Relaxed structures: NbFeNi2

Films of NbFeNi2 with (100) faces were cut to different thicknesses. Each has the bulk's composition, and bare surfaces. Indices refer to the conventional cell of the ordered crystal (I4/mmm). On the tetragonal axes of the simpler crystal in which Fe and Nb aren't told apart, (100) is of the type {110}. The in-plane lattice was held at the bulk's, and all atoms relaxed.

The (100) surface of NbFeNi2 (I4/mmm), 3.6 Å film, spin-polarized, relaxed in PBEsol:
8
Lattice="7.4906 0 0 0 3.5811 0 0 0 14.7904" pbc="T T F"
Nb 3.745 1.791 6.401
Ni 1.749 0 6.632
Ni 5.742 0 6.632
Fe 0 1.791 6.819
Fe 3.745 0 7.971
Ni 1.996 1.791 8.158
Ni 5.494 1.791 8.158
Nb 0 0 8.389

The (100) surface of NbFeNi2 (I4/mmm), 5.4 Å film, spin-polarized, relaxed in PBEsol:
12
Lattice="7.4906 0 0 0 3.5811 0 0 0 16.5809" pbc="T T F"
Fe 0 1.791 6.425
Ni 1.879 0 6.625
Ni 5.612 0 6.625
Nb 3.745 1.791 6.573
Nb 0 0 8.29
Fe 3.745 0 8.29
Ni 1.912 1.791 8.29
Ni 5.579 1.791 8.29
Ni 1.879 0 9.956
Ni 5.612 0 9.956
Nb 3.745 1.791 10.008
Fe 0 1.791 10.156

The (100) surface of NbFeNi2 (I4/mmm), 7.2 Å film, spin-polarized, relaxed in PBEsol:
16
Lattice="7.4906 0 0 0 3.5811 0 0 0 18.3713" pbc="T T F"
Fe 0 1.791 6.445
Ni 1.809 0 6.639
Ni 5.681 0 6.639
Nb 3.745 1.791 6.582
Fe 3.745 0 8.138
Ni 1.87 1.791 8.297
Ni 5.621 1.791 8.297
Nb 0 0 8.363
Nb 3.745 1.791 10.009
Ni 1.876 0 10.074
Ni 5.615 0 10.074
Fe 0 1.791 10.233
Ni 1.936 1.791 11.732
Ni 5.555 1.791 11.732
Nb 0 0 11.79
Fe 3.745 0 11.926

The (100) surface of NbFeNi2 (I4/mmm), 9.0 Å film, spin-polarized, relaxed in PBEsol:
20
Lattice="7.4906 0 0 0 3.5811 0 0 0 20.1617" pbc="T T F"
Fe 0 1.791 6.438
Ni 1.827 0 6.635
Ni 5.664 0 6.635
Nb 3.745 1.791 6.588
Fe 3.745 0 8.16
Nb 0 0 8.317
Ni 1.896 1.791 8.329
Ni 5.595 1.791 8.329
Ni 1.903 0 10.081
Ni 5.588 0 10.081
Fe 0 1.791 10.081
Nb 3.745 1.791 10.081
Nb 0 0 11.845
Ni 1.896 1.791 11.833
Ni 5.595 1.791 11.833
Fe 3.745 0 12.001
Ni 1.827 0 13.527
Ni 5.664 0 13.527
Nb 3.745 1.791 13.574
Fe 0 1.791 13.724
